Relaxed structures: Mo3CoB3

In Mo3CoB3, a fraction x of the Co atoms was replaced by Ni. Every composition used one cell of 14 atoms with 2 of these sites, and the atoms and the lattice relaxed.

Mo6CoNiB6 (C2/m), relaxed in r2SCAN:
{"group": "C2/m", "cell": {"a": 8.417, "b": 3.164, "c": 10.73, "beta": 90.03}, "sites": [["B", "4i", 0.0853, 0, 0.6022], ["B", "4i", 0.0873, 0, 0.8955], ["B", "4i", 0.2062, 0, 0.7494], ["Co", "2d", 0, 0.5, 0.5], ["Mo", "4i", 0.0005, 0.5, 0.7489], ["Mo", "4i", 0.2126, 0, 0.3928], ["Mo", "4i", 0.2129, 0, 0.1081], ["Ni", "2b", 0, 0.5, 0]]}

Mo3NiB3 (Cmcm), relaxed in PBEsol:
{"group": "Cmcm", "cell": {"a": 3.167, "b": 8.372, "c": 10.683}, "sites": [["B", "4c", 0, 0.207, 0.75], ["B", "8f", 0, 0.0875, 0.6038], ["Mo", "4c", 0, 0.4993, 0.25], ["Mo", "8f", 0, 0.2128, 0.1085], ["Ni", "4b", 0, 0.5, 0]]}
